Relaxed structures: BaAg2Si2

Biaxial strain was applied to BaAg2Si2 in the (110) plane. Positive strain is tensile. The atoms and the rest of the lattice relaxed, so that the only stress is the imposed one.

BaAg2Si2 (I4/mmm), relaxed in r2SCAN (our DFT code):
{"group": "I4/mmm", "cell": {"a": 4.571, "c": 10.425}, "sites": [["Ag", "4d", 0, 0.5, 0.25], ["Ba", "2a", 0, 0, 0], ["Si", "4e", 0, 0, 0.3866]]}

BaAg2Si2 (I4/mmm), relaxed in optB88-vdW (VASP):
{"group": "I4/mmm", "cell": {"a": 4.588, "c": 10.455}, "sites": [["Ag", "4d", 0, 0.5, 0.25], ["Ba", "2a", 0, 0, 0], ["Si", "4e", 0, 0, 0.3863]]}

BaAg2Si2 (I4/mmm), relaxed in BEEF-vdW (VASP):
{"group": "I4/mmm", "cell": {"a": 4.614, "c": 10.539}, "sites": [["Ag", "4d", 0, 0.5, 0.25], ["Ba", "2a", 0, 0, 0], ["Si", "4e", 0, 0, 0.3885]]}

BaAg2Si2 (I4/mmm), relaxed in r2SCAN+SOC (our DFT code):
{"group": "I4/mmm", "cell": {"a": 4.571, "c": 10.413}, "sites": [["Ag", "4d", 0, 0.5, 0.25], ["Ba", "2a", 0, 0, 0], ["Si", "4e", 0, 0, 0.3865]]}

BaAg2Si2 (I4/mmm), relaxed in HISS (our DFT code):
{"group": "I4/mmm", "cell": {"a": 4.574, "c": 10.425}, "sites": [["Ag", "4d", 0, 0.5, 0.25], ["Ba", "2a", 0, 0, 0], ["Si", "4e", 0, 0, 0.3884]]}

BaAg2Si2 (I4/mmm), relaxed in LDA (SIESTA):
{"group": "I4/mmm", "cell": {"a": 4.453, "c": 10.237}, "sites": [["Ag", "4d", 0, 0.5, 0.25], ["Ba", "2a", 0, 0, 0], ["Si", "4e", 0, 0, 0.3838]]}

BaAg2Si2 (I4/mmm), -2% biaxial strain in the (110) plane, relaxed in r2SCAN (our DFT code):
{"group": "Fmmm", "cell": {"a": 6.337, "b": 6.583, "c": 10.211}, "sites": [["Ag", "8f", 0.25, 0.25, 0.25], ["Ba", "4a", 0, 0, 0], ["Si", "8i", 0, 0, 0.3852]]}

BaAg2Si2 (I4/mmm), -2% biaxial strain in the (110) plane, relaxed in PBEsol (our DFT code):
{"group": "Fmmm", "cell": {"a": 6.229, "b": 6.481, "c": 10.125}, "sites": [["Ag", "8f", 0.25, 0.25, 0.25], ["Ba", "4a", 0, 0, 0], ["Si", "8i", 0, 0, 0.3834]]}

BaAg2Si2 (I4/mmm), -2% biaxial strain in the (110) plane, relaxed in optB88-vdW (VASP):
{"group": "Fmmm", "cell": {"a": 6.359, "b": 6.614, "c": 10.245}, "sites": [["Ag", "8f", 0.25, 0.25, 0.25], ["Ba", "4a", 0, 0, 0], ["Si", "8i", 0, 0, 0.3851]]}

BaAg2Si2 (I4/mmm), -2% biaxial strain in the (110) plane, relaxed in r2SCAN+SOC (our DFT code):
{"group": "Fmmm", "cell": {"a": 6.334, "b": 6.583, "c": 10.208}, "sites": [["Ag", "8f", 0.25, 0.25, 0.25], ["Ba", "4a", 0, 0, 0], ["Si", "8i", 0, 0, 0.3852]]}

BaAg2Si2 (I4/mmm), -2% biaxial strain in the (110) plane, relaxed in HSE06 (our DFT code):
{"group": "Fmmm", "cell": {"a": 6.339, "b": 6.577, "c": 10.231}, "sites": [["Ag", "8f", 0.25, 0.25, 0.25], ["Ba", "4a", 0, 0, 0], ["Si", "8i", 0, 0, 0.386]]}

BaAg2Si2 (I4/mmm), -1% biaxial strain in the (110) plane, relaxed in r2SCAN (our DFT code):
{"group": "Fmmm", "cell": {"a": 6.401, "b": 6.521, "c": 10.315}, "sites": [["Ag", "8f", 0.25, 0.25, 0.25], ["Ba", "4a", 0, 0, 0], ["Si", "8i", 0, 0, 0.3859]]}

BaAg2Si2 (I4/mmm), -1% biaxial strain in the (110) plane, relaxed in PBEsol (our DFT code):
{"group": "Fmmm", "cell": {"a": 6.292, "b": 6.415, "c": 10.228}, "sites": [["Ag", "8f", 0.25, 0.25, 0.25], ["Ba", "4a", 0, 0, 0], ["Si", "8i", 0, 0, 0.384]]}

BaAg2Si2 (I4/mmm), -1% biaxial strain in the (110) plane, relaxed in optB88-vdW (VASP):
{"group": "Fmmm", "cell": {"a": 6.424, "b": 6.548, "c": 10.349}, "sites": [["Ag", "8f", 0.25, 0.25, 0.25], ["Ba", "4a", 0, 0, 0], ["Si", "8i", 0, 0, 0.3858]]}

BaAg2Si2 (I4/mmm), -1% biaxial strain in the (110) plane, relaxed in r2SCAN+SOC (our DFT code):
{"group": "Fmmm", "cell": {"a": 6.399, "b": 6.519, "c": 10.312}, "sites": [["Ag", "8f", 0.25, 0.25, 0.25], ["Ba", "4a", 0, 0, 0], ["Si", "8i", 0, 0, 0.3859]]}

BaAg2Si2 (I4/mmm), -1% biaxial strain in the (110) plane, relaxed in HSE06 (our DFT code):
{"group": "Fmmm", "cell": {"a": 6.404, "b": 6.518, "c": 10.335}, "sites": [["Ag", "8f", 0.25, 0.25, 0.25], ["Ba", "4a", 0, 0, 0], ["Si", "8i", 0, 0, 0.3868]]}

BaAg2Si2 (I4/mmm), +1% biaxial strain in the (110) plane, relaxed in r2SCAN (our DFT code):
{"group": "Fmmm", "cell": {"a": 6.417, "b": 6.531, "c": 10.524}, "sites": [["Ag", "8f", 0.25, 0.25, 0.25], ["Ba", "4a", 0, 0, 0], ["Si", "8i", 0, 0, 0.3871]]}

BaAg2Si2 (I4/mmm), +1% biaxial strain in the (110) plane, relaxed in PBEsol (our DFT code):
{"group": "Fmmm", "cell": {"a": 6.304, "b": 6.419, "c": 10.435}, "sites": [["Ag", "8f", 0.25, 0.25, 0.25], ["Ba", "4a", 0, 0, 0], ["Si", "8i", 0, 0, 0.3849]]}

BaAg2Si2 (I4/mmm), +1% biaxial strain in the (110) plane, relaxed in optB88-vdW (VASP):
{"group": "Fmmm", "cell": {"a": 6.436, "b": 6.553, "c": 10.558}, "sites": [["Ag", "8f", 0.25, 0.25, 0.25], ["Ba", "4a", 0, 0, 0], ["Si", "8i", 0, 0, 0.3868]]}

BaAg2Si2 (I4/mmm), +1% biaxial strain in the (110) plane, relaxed in r2SCAN+SOC (our DFT code):
{"group": "Fmmm", "cell": {"a": 6.415, "b": 6.528, "c": 10.521}, "sites": [["Ag", "8f", 0.25, 0.25, 0.25], ["Ba", "4a", 0, 0, 0], ["Si", "8i", 0, 0, 0.387]]}

BaAg2Si2 (I4/mmm), +1% biaxial strain in the (110) plane, relaxed in HSE06 (our DFT code):
{"group": "Fmmm", "cell": {"a": 6.424, "b": 6.533, "c": 10.544}, "sites": [["Ag", "8f", 0.25, 0.25, 0.25], ["Ba", "4a", 0, 0, 0], ["Si", "8i", 0, 0, 0.3882]]}

BaAg2Si2 (I4/mmm), +2% biaxial strain in the (110) plane, relaxed in r2SCAN (our DFT code):
{"group": "Fmmm", "cell": {"a": 6.374, "b": 6.595, "c": 10.628}, "sites": [["Ag", "8f", 0.25, 0.25, 0.25], ["Ba", "4a", 0, 0, 0], ["Si", "8i", 0, 0, 0.3876]]}

BaAg2Si2 (I4/mmm), +2% biaxial strain in the (110) plane, relaxed in PBEsol (our DFT code):
{"group": "Fmmm", "cell": {"a": 6.257, "b": 6.483, "c": 10.538}, "sites": [["Ag", "8f", 0.25, 0.25, 0.25], ["Ba", "4a", 0, 0, 0], ["Si", "8i", 0, 0, 0.3852]]}

BaAg2Si2 (I4/mmm), +2% biaxial strain in the (110) plane, relaxed in optB88-vdW (VASP):
{"group": "Fmmm", "cell": {"a": 6.389, "b": 6.618, "c": 10.663}, "sites": [["Ag", "8f", 0.25, 0.25, 0.25], ["Ba", "4a", 0, 0, 0], ["Si", "8i", 0, 0, 0.3872]]}

BaAg2Si2 (I4/mmm), +2% biaxial strain in the (110) plane, relaxed in BEEF-vdW (VASP):
{"group": "Fmmm", "cell": {"a": 6.437, "b": 6.657, "c": 10.748}, "sites": [["Ag", "8f", 0.25, 0.25, 0.25], ["Ba", "4a", 0, 0, 0], ["Si", "8i", 0, 0, 0.3897]]}

BaAg2Si2 (I4/mmm), +2% biaxial strain in the (110) plane, relaxed in r2SCAN+SOC (our DFT code):
{"group": "Fmmm", "cell": {"a": 6.37, "b": 6.593, "c": 10.625}, "sites": [["Ag", "8f", 0.25, 0.25, 0.25], ["Ba", "4a", 0, 0, 0], ["Si", "8i", 0, 0, 0.3875]]}

BaAg2Si2 (I4/mmm), +2% biaxial strain in the (110) plane, relaxed in HSE06 (our DFT code):
{"group": "Fmmm", "cell": {"a": 6.381, "b": 6.598, "c": 10.648}, "sites": [["Ag", "8f", 0.25, 0.25, 0.25], ["Ba", "4a", 0, 0, 0], ["Si", "8i", 0, 0, 0.3888]]}

BaAg2Si2 (I4/mmm), +2% biaxial strain in the (110) plane, relaxed in HISS (our DFT code):
{"group": "Fmmm", "cell": {"a": 6.383, "b": 6.597, "c": 10.634}, "sites": [["Ag", "8f", 0.25, 0.25, 0.25], ["Ba", "4a", 0, 0, 0], ["Si", "8i", 0, 0, 0.3897]]}

BaAg2Si2 (I4/mmm), +2% biaxial strain in the (110) plane, relaxed in LDA (SIESTA):
{"group": "Fmmm", "cell": {"a": 6.193, "b": 6.423, "c": 10.445}, "sites": [["Ag", "8f", 0.25, 0.25, 0.25], ["Ba", "4a", 0, 0, 0], ["Si", "8i", 0, 0, 0.3842]]}

BaAg2Si2 (I4/mmm), +2% biaxial strain in the (110) plane, other dimensions held, relaxed in r2SCAN (our DFT code):
{"group": "Fmmm", "cell": {"a": 6.466, "b": 6.595, "c": 10.628}, "sites": [["Ag", "8f", 0.25, 0.25, 0.25], ["Ba", "4a", 0, 0, 0], ["Si", "8i", 0, 0, 0.3875]]}

BaAg2Si2 (I4/mmm), +2% biaxial strain in the (110) plane, other dimensions held, relaxed in PBEsol (our DFT code):
{"group": "Fmmm", "cell": {"a": 6.356, "b": 6.483, "c": 10.538}, "sites": [["Ag", "8f", 0.25, 0.25, 0.25], ["Ba", "4a", 0, 0, 0], ["Si", "8i", 0, 0, 0.385]]}

BaAg2Si2 (I4/mmm), +2% biaxial strain in the (110) plane, other dimensions held, relaxed in optB88-vdW (VASP):
{"group": "Fmmm", "cell": {"a": 6.489, "b": 6.618, "c": 10.663}, "sites": [["Ag", "8f", 0.25, 0.25, 0.25], ["Ba", "4a", 0, 0, 0], ["Si", "8i", 0, 0, 0.3872]]}

BaAg2Si2 (I4/mmm), +2% biaxial strain in the (110) plane, other dimensions held, relaxed in r2SCAN+SOC (our DFT code):
{"group": "Fmmm", "cell": {"a": 6.464, "b": 6.593, "c": 10.625}, "sites": [["Ag", "8f", 0.25, 0.25, 0.25], ["Ba", "4a", 0, 0, 0], ["Si", "8i", 0, 0, 0.3875]]}

BaAg2Si2 (I4/mmm), +2% biaxial strain in the (110) plane, other dimensions held, relaxed in HSE06 (our DFT code):
{"group": "Fmmm", "cell": {"a": 6.468, "b": 6.598, "c": 10.648}, "sites": [["Ag", "8f", 0.25, 0.25, 0.25], ["Ba", "4a", 0, 0, 0], ["Si", "8i", 0, 0, 0.3887]]}
